Relaxed structures: BeCdGeO4

In BeCdGeO4, one Be atom in 5 was replaced by B or Al. All runs used one cell of 35 atoms, in which the atoms and the lattice relaxed.

B substituting for Be in BeCdGeO4 (I-4), 1 in 5, relaxed in r2SCAN (VASP):
{"group": "I-4", "cell": {"a": 10.848, "c": 7.224}, "sites": [["B", "2b", 0, 0, 0.5], ["Be", "8g", 0.1016, 0.2985, 0.0022], ["Cd", "2c", 0, 0.5, 0.25], ["Cd", "8g", 0.1029, 0.7946, 0.7563], ["Ge", "2d", 0, 0.5, 0.75], ["Ge", "8g", 0.1002, 0.8056, 0.2564], ["O", "8g", 0.0159, 0.1138, 0.3886], ["O", "8g", 0.0187, 0.6918, 0.1354], ["O", "8g", 0.0738, 0.6124, 0.6135], ["O", "8g", 0.083, 0.1723, 0.8826], ["O", "8g", 0.2143, 0.7346, 0.3931]]}

B substituting for Be in BeCdGeO4 (I-4), 1 in 5, relaxed in PBEsol (VASP):
{"group": "I-4", "cell": {"a": 10.814, "c": 7.238}, "sites": [["B", "2d", 0, 0.5, 0.75], ["Be", "8g", 0.1013, 0.2016, 0.2521], ["Cd", "2b", 0, 0, 0.5], ["Cd", "8g", 0.1028, 0.7055, 0.0057], ["Ge", "2a", 0, 0, 0], ["Ge", "8g", 0.1005, 0.6945, 0.5065], ["O", "8g", 0.0171, 0.3857, 0.6393], ["O", "8g", 0.0196, 0.8093, 0.3845], ["O", "8g", 0.0731, 0.8864, 0.8628], ["O", "8g", 0.0817, 0.3282, 0.1327], ["O", "8g", 0.2158, 0.7652, 0.6435]]}

Al substituting for Be in BeCdGeO4 (I-4), 1 in 5, relaxed in r2SCAN (VASP):
{"group": "I-4", "cell": {"a": 10.864, "c": 7.463}, "sites": [["Al", "2d", 0, 0.5, 0.75], ["Be", "8g", 0.1051, 0.1947, 0.247], ["Cd", "2b", 0, 0, 0.5], ["Cd", "8g", 0.0993, 0.7078, 0.0363], ["Ge", "2a", 0, 0, 0], ["Ge", "8g", 0.0973, 0.7052, 0.4892], ["O", "8g", 0.021, 0.3703, 0.6133], ["O", "8g", 0.0263, 0.8189, 0.3559], ["O", "8g", 0.0738, 0.8822, 0.8769], ["O", "8g", 0.0927, 0.3282, 0.1424], ["O", "8g", 0.2069, 0.7741, 0.6287]]}

Al substituting for Be in BeCdGeO4 (I-4), 1 in 5, relaxed in PBEsol (VASP):
{"group": "I-4", "cell": {"a": 10.824, "c": 7.486}, "sites": [["Al", "2b", 0, 0, 0.5], ["Be", "8g", 0.1051, 0.3054, 0.9971], ["Cd", "2c", 0, 0.5, 0.25], ["Cd", "8g", 0.099, 0.7922, 0.786], ["Ge", "2d", 0, 0.5, 0.75], ["Ge", "8g", 0.0974, 0.7947, 0.2385], ["O", "8g", 0.0223, 0.1307, 0.3629], ["O", "8g", 0.0268, 0.6796, 0.1051], ["O", "8g", 0.0731, 0.6192, 0.6266], ["O", "8g", 0.0917, 0.1713, 0.8936], ["O", "8g", 0.2079, 0.7267, 0.379]]}
